Monoclinic LiAu5 from first principles

This crystal was modelled from PdAu5 (Cmmm) by replacing Pd by Cu, then replacing Cu by Li.

PBEsol: plane-wave DFT (GPAW), gave the structure
MACE-MPA-0: machine-learned potential, relaxed for itself

Computing times, on virtual CPUs of a shared Intel Xeon server
Method | k-points | One run
PBEsol (GPAW) | 10×9×6 | 2.3 min on 6 CPUs
r2SCAN (GPAW) | 10×9×6 | 2.8 min on 8 CPUs
MACE-MPA-0 | n/a | under 1 s on 1 CPU
One run is the wall time to compute the 6-atom cell from scratch, at fixed geometry with those k-points, plus any analysis of its bands, orbitals and charges, which differs between methods.

The relaxed crystal lies within 0.1 Å of the higher symmetry Cmmm. In a test of crystals so near a higher symmetry, about one in twenty had stopped over 1 meV per atom short of its minimum. The density of states is a broadened average over interpolated bands, and can be 20% or more from the value at the Fermi level itself.

Property | PBEsol | MACE-MPA-0
Formation energy (eV/atom) | −0.239 | −0.237
Volume per atom (Å³) | 16.55 | 17.36
Bulk modulus (GPa) | n/a | 110
Density of states at E_F (states/eV per atom) | 0.25 | n/a

It has no band gap in PBEsol, and the states at the Fermi level are mainly Au d and Au p.

At 0 K, MACE-MPA-0 finds no imaginary vibration in a supercell of 48 atoms.

The crystal is monoclinic (P2/m). Its primitive cell in POSCAR format:
LiAu5
1.0
3.9378 0.0082 0
0 0 -4.0769
-1.9558 6.1807 0
Li Au
1 5
Direct
0 0 0
0.5 0.5 0
0.3398 0 0.6791
0.6602 0 0.3209
0.1642 0.5 0.3291
0.8358 0.5 0.6709